Relaxed structures: HfZrN2

In HfZrN2, one N atom in 16 (next to 2 Hf and 4 Zr) was replaced by H or B. All runs used one cell of 32 atoms, in which the atoms and the lattice relaxed.

H substituting for N (next to 2 Hf and 4 Zr) in HfZrN2 (P4/mmm), 1 in 16, relaxed in r2SCAN (VASP):
{"group": "I4/mmm", "cell": {"a": 9.089, "c": 9.113}, "sites": [["H", "2a", 0, 0, 0], ["Hf", "4d", 0, 0.5, 0.25], ["Hf", "4e", 0, 0, 0.2503], ["Hf", "8f", 0.25, 0.25, 0.25], ["N", "2b", 0, 0, 0.5], ["N", "4c", 0, 0.5, 0], ["N", "8h", 0.2473, 0.2473, 0.5], ["N", "16n", 0, 0.2534, 0.253], ["Zr", "8i", 0, 0.2459, 0], ["Zr", "8j", 0, 0.2506, 0.5]]}

H substituting for N (next to 2 Hf and 4 Zr) in HfZrN2 (P4/mmm), 1 in 16, relaxed in PBEsol (Quantum ESPRESSO):
{"group": "I4/mmm", "cell": {"a": 9.038, "c": 9.059}, "sites": [["H", "2a", 0, 0, 0], ["Hf", "4d", 0, 0.5, 0.25], ["Hf", "4e", 0, 0, 0.2537], ["Hf", "8f", 0.25, 0.25, 0.25], ["N", "2b", 0, 0, 0.5], ["N", "4c", 0, 0.5, 0], ["N", "8h", 0.2484, 0.2484, 0.5], ["N", "16n", 0, 0.252, 0.2519], ["Zr", "8i", 0, 0.2495, 0], ["Zr", "8j", 0, 0.2506, 0.5]]}

B substituting for N (next to 2 Hf and 4 Zr) in HfZrN2 (P4/mmm), 1 in 16, relaxed in r2SCAN (VASP):
{"group": "I4/mmm", "cell": {"a": 9.137, "c": 9.137}, "sites": [["B", "2a", 0, 0, 0], ["Hf", "4d", 0, 0.5, 0.25], ["Hf", "4e", 0, 0, 0.2497], ["Hf", "8f", 0.25, 0.25, 0.25], ["N", "2b", 0, 0, 0.5], ["N", "4c", 0, 0.5, 0], ["N", "8h", 0.2484, 0.2484, 0.5], ["N", "16n", 0, 0.2524, 0.2517], ["Zr", "8i", 0, 0.2495, 0], ["Zr", "8j", 0, 0.2496, 0.5]]}

B substituting for N (next to 2 Hf and 4 Zr) in HfZrN2 (P4/mmm), 1 in 16, relaxed in PBEsol (Quantum ESPRESSO):
{"group": "I4/mmm", "cell": {"a": 9.085, "c": 9.084}, "sites": [["B", "2a", 0, 0, 0], ["Hf", "4d", 0, 0.5, 0.25], ["Hf", "4e", 0, 0, 0.251], ["Hf", "8f", 0.25, 0.25, 0.25], ["N", "2b", 0, 0, 0.5], ["N", "4c", 0, 0.5, 0], ["N", "8h", 0.2487, 0.2487, 0.5], ["N", "16n", 0, 0.2519, 0.2515], ["Zr", "8i", 0, 0.2506, 0], ["Zr", "8j", 0, 0.2497, 0.5]]}
